Crystal record: Hf3Si4N7 (Immm)

Hf3Si4N7 was modelled from Hf3Ti4N7 (Immm; itself made from TiN by substitution) by replacing Ti by Si.

We optimised the atoms and lattice with plane-wave PBE in VASP, keeping the symmetry. For comparison we relaxed it with the machine-learned potential PET-MAD-S 1.6.

Computing times, on virtual CPUs of a shared server
Method | k-points | One run
PBE (VASP) | 11×11×11 | 4.1 min on 6 CPUs
PET-MAD-S 1.6 | n/a | under 1 s on 1 CPU
One run is the wall time to compute the 14-atom cell from scratch, at fixed geometry with those k-points, plus any analysis of its bands, orbitals and charges, which differs between methods.

A machine-learned potential finds that this structure, once disturbed, distorts and gains at least 376 meV per atom. The density of states is a broadened average over interpolated bands, and can be 20% or more from the value at the Fermi level itself.

The crystal is orthorhombic (Immm). Its primitive cell in extended XYZ format, in Å:
14
Lattice="-2.8046 0 0 0 4.4746 0 1.4023 -2.2373 -11.0773" pbc="T T T"
N 0 2.237 0
N 0 2.237 -9.242
N -1.402 0 -8.276
N 0 2.237 -6.758
N -1.402 0 -4.319
N 0 2.237 -2.801
N -1.402 0 -1.835
Si 0 0 -9.5
Si -1.402 2.237 -7.975
Si 0 0 -3.102
Si -1.402 2.237 -1.577
Hf 0 0 0
Hf 0 0 -6.304
Hf -1.402 2.237 -4.774

Property | PBE | PET-MAD-S 1.6
Formation energy (eV/atom) | −0.470 | −0.611
Volume per atom (Å³) | 9.93 | 9.81
Density of states within 0.4 eV of E_F (states/eV per atom) | 0.27 | n/a

It has no band gap in PBE.

At 0 K, PET-MAD-S 1.6 finds it unstable, with imaginary vibration at the zone centre (down to 582i cm⁻¹).